Orthorhombic Si5C3Sn2 from first principles

This crystal was modelled from Si5Ge3Sn2 (Imm2; itself made from Ge by substitution) by replacing Ge by C.

Structure relaxed by PBEsol in a DFT program. Relaxed separately: the machine-learned potential PET-MAD-S 1.6.

Computing times, on virtual CPUs of a shared Intel Xeon (Granite Rapids) server
Method | k-points | One run
PBEsol | 8×8×8 | 2.2 min on 1 CPU
r2SCAN | 8×8×8 | 4 min on 1 CPU
PET-MAD-S 1.6 | n/a | under 1 s on 1 CPU
One run is the wall time to compute the 10-atom cell from scratch, at fixed geometry with those k-points, plus any analysis of its bands, orbitals and charges, which differs between methods.

A machine-learned potential finds that this structure, once disturbed, distorts and gains at least 187 meV per atom. The formation energy's elemental references include diamond-cubic C.

The crystal is orthorhombic (Imm2). Its primitive cell in fractional coordinates:
a, b, c = 13.705, 13.705, 13.705 Å; α, β, γ = 166.25°, 164.57°, 20.73°
Si 0.0285 0.0285 0
Si 0.1737 0.6737 0.5
Si 0.7751 0.7751 0
Si 0.3274 0.8274 0.5
Si 0.3862 0.3862 0
C 0.5539 0.0539 0.5
C 0.209 0.209 0
C 0.7387 0.2387 0.5
Sn 0.6073 0.6073 0
Sn 0.9503 0.4503 0.5

Method | Formation energy (eV/atom) | Volume per atom (Å³)
PBEsol | 0.731 | 16.28
PET-MAD-S 1.6 | 0.749 | 16.36

It has no band gap in PBEsol.

At 0 K, PET-MAD-S 1.6 finds it unstable, with imaginary vibration at the zone centre (down to 476i cm⁻¹). In PBEsol it is unstable against its elements.